Relaxed structures: W

One point defect at a time was put into pure W: W vacancy; N interstitial. The perfect cell has 32 atoms. Its lattice was held, and the atoms relaxed.

A neutral N interstitial in W (Im-3m), 32-atom cell, relaxed in PBEsol (VASP):
{"group": "I4/mmm", "cell": {"a": 8.928, "c": 12.626}, "sites": [["N", "2a", 0, 0, 0], ["W", "4e", 0, 0, 0.152], ["W", "4e", 0, 0, 0.3804], ["W", "8g", 0, 0.5, 0.1233], ["W", "8i", 0, 0.2454, 0], ["W", "8j", 0, 0.2517, 0.5], ["W", "16m", 0.2494, 0.2494, 0.1255], ["W", "16n", 0, 0.2536, 0.2531]]}
